Relaxed structures: In3SbTe2

In In3SbTe2, every Sb atom was replaced by P, Nb, Ta or W. Each began in the structure of In3SbTe2, and the atoms and the lattice relaxed within its symmetry.

In3SbTe2 (I4/mmm), relaxed in PBEsol (our DFT code):
{"group": "I4/mmm", "cell": {"a": 4.322, "c": 18.297}, "sites": [["In", "2a", 0, 0, 0], ["In", "4e", 0, 0, 0.3366], ["Sb", "2b", 0, 0, 0.5], ["Te", "4e", 0, 0, 0.17]]}

In3SbTe2 (I4/mmm), relaxed in r2SCAN-L (VASP):
{"group": "I4/mmm", "cell": {"a": 4.393, "c": 18.519}, "sites": [["In", "2a", 0, 0, 0], ["In", "4e", 0, 0, 0.337], ["Sb", "2b", 0, 0, 0.5], ["Te", "4e", 0, 0, 0.1707]]}

In3SbTe2 (I4/mmm), relaxed in r2SCAN (our DFT code):
{"group": "I4/mmm", "cell": {"a": 4.372, "c": 18.444}, "sites": [["In", "2a", 0, 0, 0], ["In", "4e", 0, 0, 0.3371], ["Sb", "2b", 0, 0, 0.5], ["Te", "4e", 0, 0, 0.1705]]}

In3SbTe2 (I4/mmm), relaxed in HSE06 (our DFT code):
{"group": "I4/mmm", "cell": {"a": 4.342, "c": 18.53}, "sites": [["In", "2a", 0, 0, 0], ["In", "4e", 0, 0, 0.3383], ["Sb", "2b", 0, 0, 0.5], ["Te", "4e", 0, 0, 0.1707]]}

In3PTe2 (I4/mmm), relaxed in r2SCAN (our DFT code) (doubtful: it relaxed to a cell whose proportions differ from the given one's by over 8%):
{"group": "I4/mmm", "cell": {"a": 4.105, "c": 19.775}, "sites": [["In", "2a", 0, 0, 0], ["In", "4e", 0, 0, 0.3655], ["P", "2b", 0, 0, 0.5], ["Te", "4e", 0, 0, 0.1676]]}

In3NbTe2 (I4/mmm), unstable to distortion according to a learned potential, relaxed in r2SCAN (our DFT code):
{"group": "I4/mmm", "cell": {"a": 3.929, "c": 22.704}, "sites": [["In", "2a", 0, 0, 0], ["In", "4e", 0, 0, 0.3706], ["Nb", "2b", 0, 0, 0.5], ["Te", "4e", 0, 0, 0.1856]]}

In3WTe2 (I4/mmm), unstable to distortion according to a learned potential, relaxed in r2SCAN-L (VASP):
{"group": "I4/mmm", "cell": {"a": 3.812, "c": 23.981}, "sites": [["In", "2a", 0, 0, 0], ["In", "4e", 0, 0, 0.382], ["Te", "4e", 0, 0, 0.1796], ["W", "2b", 0, 0, 0.5]]}

In3WTe2 (I4/mmm), unstable to distortion according to a learned potential, relaxed in r2SCAN (our DFT code):
{"group": "I4/mmm", "cell": {"a": 3.791, "c": 24.273}, "sites": [["In", "2a", 0, 0, 0], ["In", "4e", 0, 0, 0.384], ["Te", "4e", 0, 0, 0.1774], ["W", "2b", 0, 0, 0.5]]}

In3WTe2 (I4/mmm), unstable to distortion according to a learned potential, relaxed in HSE06 (our DFT code):
{"group": "I4/mmm", "cell": {"a": 3.752, "c": 24.776}, "sites": [["In", "2a", 0, 0, 0], ["In", "4e", 0, 0, 0.3873], ["Te", "4e", 0, 0, 0.1773], ["W", "2b", 0, 0, 0.5]]}

In3NbTe2 (I4/mmm), held on the lattice of In3SbTe2, relaxed in PBEsol (our DFT code):
{"group": "I4/mmm", "cell": {"a": 4.322, "c": 18.297}, "sites": [["In", "2a", 0, 0, 0], ["In", "4e", 0, 0, 0.3419], ["Nb", "2b", 0, 0, 0.5], ["Te", "4e", 0, 0, 0.1794]]}

In3NbTe2 (I4/mmm), held on the lattice of In3SbTe2, relaxed in r2SCAN (our DFT code):
{"group": "I4/mmm", "cell": {"a": 4.372, "c": 18.444}, "sites": [["In", "2a", 0, 0, 0], ["In", "4e", 0, 0, 0.3406], ["Nb", "2b", 0, 0, 0.5], ["Te", "4e", 0, 0, 0.1794]]}
